Computed properties of C4H9PO4Se (Pc)

C4H9PO4Se was built from C4H9NO4S (Pc) by replacing N by P, then replacing S by Se.

VASP relaxed the cell in HSE06+D3, with PBE PAW potentials (H, C, O, P, Se), a 520 eV cutoff, Gaussian smearing of 0.02 eV, 25% exact exchange screened at 0.2 1/Å, and energies, forces and stresses corrected to twice the k-points along each axis by r2SCAN's change. A copy was also relaxed with r2SCAN+D3(BJ) (our DFT code).

Computing times, on virtual CPUs of a shared AMD EPYC server
Method | k-points | One run
HSE06+D3 (VASP) | 3×3×2 | not given
r2SCAN+D3(BJ) (our DFT code) | 4×4×2 | 97 s on 1 CPU
r2SCAN+rVV10 (our DFT code) | 4×4×2 | 70 s on 4 CPUs
DD-r2SCANH (VASP) | 2×2×1 | not given
One run is the wall time to compute the 38-atom cell from scratch, at fixed geometry with those k-points, plus any analysis of its bands, orbitals and charges, which differs between methods. One run of DD-r2SCANH (VASP) leaves out the run for its permittivity. Semilocal runs correct the energies, forces and stresses of HSE06+D3 (VASP) for a coarse k-mesh, and a single run's time leaves them out.

The formation energy's elemental references include diamond-cubic C and orthorhombic P. HSE06+D3 (VASP): In tests on layered crystals, this functional mostly had a layer's own lattice within 1%, but put the layers 2 to 3% too far apart. The HSE06+D3 k-mesh is coarse, which can put its gap about 0.05 eV off.

Monoclinic, Pc (No. 7), with a = 7.361 Å, b = 5.185 Å, c = 13.419 Å, β = 123.0°
H 2a (0.882, 0.651, 0.4987), 2a (0.696, 0.407, 0.4103), 2a (0.851, 0.400, 0.2434), 2a (0.058, 0.628, 0.3296), 2a (0.584, 0.149, 0.6465), 2a (0.347, 0.620, 0.1753), 2a (0.234, 0.156, 0.5022), 2a (0.343, 0.066, 0.1751), 2a (0.379, 0.040, 0.8779)
C 2a (0.572, 0.675, 0.4766), 2a (0.759, 0.521, 0.4914), 2a (0.990, 0.499, 0.2530), 2a (0.164, 0.306, 0.2769)
P 2a (0.376, 0.156, 0.6260)
O 2a (0.518, 0.139, 0.8990), 2a (0.481, 0.367, 0.0285), 2a (0.284, 0.346, 0.2396), 2a (0.178, 0.111, 0.3381)
Se 2a (0.892, 0.729, 0.1192)

Method | Band gap (eV) | Formation energy (eV/atom) | Volume per atom (Å³) | Harmonic-mean hole mass (m_e)
HSE06+D3 | 4.99 | n/a | 11.30 | n/a
r2SCAN+D3(BJ) | 4.05 | −0.478 | 11.05 | 1.47

In HSE06+D3 the gap is indirect; the valence edge is mainly Se p. The hybrid DD-r2SCANH in the program VASP disagrees on the band gap, giving 6.94 eV.